Crystal record: TiCuAl (I4mm)

This crystal was built from NiCuAl (I4mm; itself made from Cu by substitution) by replacing Ni by Ti.

How was it computed?
Structure relaxed by PBEsol in the program VASP. Relaxed separately: the machine-learned potential PET-OMat-S.

Computing times, on virtual CPUs of a shared server
Method | k-points | One run
PBEsol (VASP) | 14×14×14 | 56 s on 1 CPU
r2SCAN (VASP) | 14×14×14 | 5.4 min on 1 CPU
PET-OMat-S | n/a | under 1 s on 1 CPU
One run is the wall time to compute the 3-atom cell from scratch, at fixed geometry with those k-points, plus any analysis of its bands, orbitals and charges, which differs between methods.

The cell's proportions changed by 31% as it relaxed. The plasma energy is the unscreened one, from the bands' slopes on the Fermi surface, which was sampled on a fine grid of its own, and not on the k-mesh. It is not the plasmon's energy, which is shifted by transitions between bands. Among metals that have been measured, Drude fits to optical data mostly come within 10% of such values for simple and noble metals. They are up to about 40% lower for transition metals and their compounds, and lower still for strongly correlated ones. The mean over directions is a root mean square. The product ρλ of resistivity and mean free path follows from the Fermi surface alone, which was sampled on a fine grid of its own, and not on the k-mesh. It assumes one mean free path λ for all electrons, and gives neither ρ nor λ by itself. The smaller it is, the less resistivity a thin film's or wire's surfaces add. As a guide to real films it is rough: among metals that have been measured, fits to resistivity against thickness match it for some, and are larger for most, at times tenfold. The mean over directions is a harmonic one.

Where are the atoms?
The crystal is tetragonal (I4mm). Its primitive cell in JSON:
{"lattice_angstrom": [[0.0, -2.8311, 0.0], [-2.8311, 0.0, 0.0], [1.4156, -1.4156, -5.2756]], "species": ["Al", "Ti", "Cu"], "fractional": [[0.6781, 0.3219, 0.6438], [0.9958, 0.0042, 0.0084], [0.3261, 0.6739, 0.3478]]}

What does the calculation predict?
Method | Formation energy (eV/atom) | Volume per atom (Å³) | Drude plasma energy (mean over directions), in eV | Resistivity times mean free path, ρλ (mean over directions), in 10⁻¹⁶ Ω m²
PBEsol | −0.298 | 14.09 | 3.78 | 12.5
PET-OMat-S | −0.298 | 14.55 | n/a | n/a

It has no band gap in PBEsol, and the states at the Fermi level are mainly Ti d. The force field EAM has no result, as it relaxes the parent to another structure.

What is known of its stability?
At 0 K, PBEsol finds no imaginary vibration at the zone centre.